Mg2Cd3HgSe6 (P3m1)

This crystal was modelled from Mg2Cd3HgTe6 (P3m1; itself made from CdTe by substitution) by replacing Te by Se.

Method
The geometry is from r2SCAN (our DFT code, 500 eV cutoff) under symmetry constraints. Single-point runs followed with the hybrid HSE06 (our DFT code).

Computing times, on virtual CPUs of a shared AMD EPYC server
Method | k-points | One run
r2SCAN (our DFT code) | 8×8×2 | 2 min on 1 CPU
mBEEF (VASP) | 8×8×2 | not given
TPSS (VASP) | 8×8×2 | not given
HSE06 (our DFT code) | 4×4×1 | 64 s on 2 CPUs
HISS+SOC (our DFT code) | 4×4×1 | 3.8 min on 6 CPUs
One run is the wall time to compute the 12-atom cell from scratch, at fixed geometry with those k-points, plus any analysis of its bands, orbitals and charges, which differs between methods.

Spin-orbit coupling is left out of the properties listed below, though the crystal holds Hg. For the thermal conductivity, force constants were fitted to randomly displaced supercells, with k-meshes of their own, for the phonons' Boltzmann equation with three-phonon, four-phonon and isotope scattering. The crystal is perfect, ordered and at its 0 K volume, and conduction and scattering by electrons are left out. With r2SCAN or PBEsol, half of about 90 measured crystals came within a fifth and nine in ten within a factor of 2, not counting the softest and most anharmonic, for which no value is given. Heat that tunnels between modes is added, by Wigner's formula. A random alloy can conduct several times less than an ordered one, and tens of times less if its masses differ widely. A learned potential lacks long-range dipole forces, and is typically 10 to 25% from DFT.

Structure
The crystal is trigonal, P3m1 (No. 156), with a = 4.304 Å, c = 21.016 Å. Its sites are Mg 1b (1/3, 2/3, 0.6675), 1b (1/3, 2/3, 0.1683); Cd 1a (0, 0, 0.0021), 1a (0, 0, 0.5012), 1c (2/3, 1/3, 0.3314); Se 1a (0, 0, 0.8759), 1c (2/3, 1/3, 0.7030), 1b (1/3, 2/3, 0.5448), 1a (0, 0, 0.3750), 1c (2/3, 1/3, 0.2048), 1b (1/3, 2/3, 0.0457); Hg 1c (2/3, 1/3, 0.8303).

Properties
Method | Band gap (eV) | Formation energy (eV/atom) | Volume per atom (Å³) | Mean lattice thermal conductivity at 300 K (W/(m K))
r2SCAN | 0.87 | −0.908 | 28.09 | 2.35
HSE06 | 1.33 | n/a | n/a | n/a

In r2SCAN the gap is direct; the valence edge is mainly Se p; the conduction edge is mainly Hg s, Cd s and Se s. Local-orbital LDA in the program CP2K disagrees on the band gap, giving 0.31 eV. PBEsol in our DFT code disagrees on the band gap, giving 0.41 eV.

Stability
At 0 K, r2SCAN finds no imaginary vibration at the zone centre.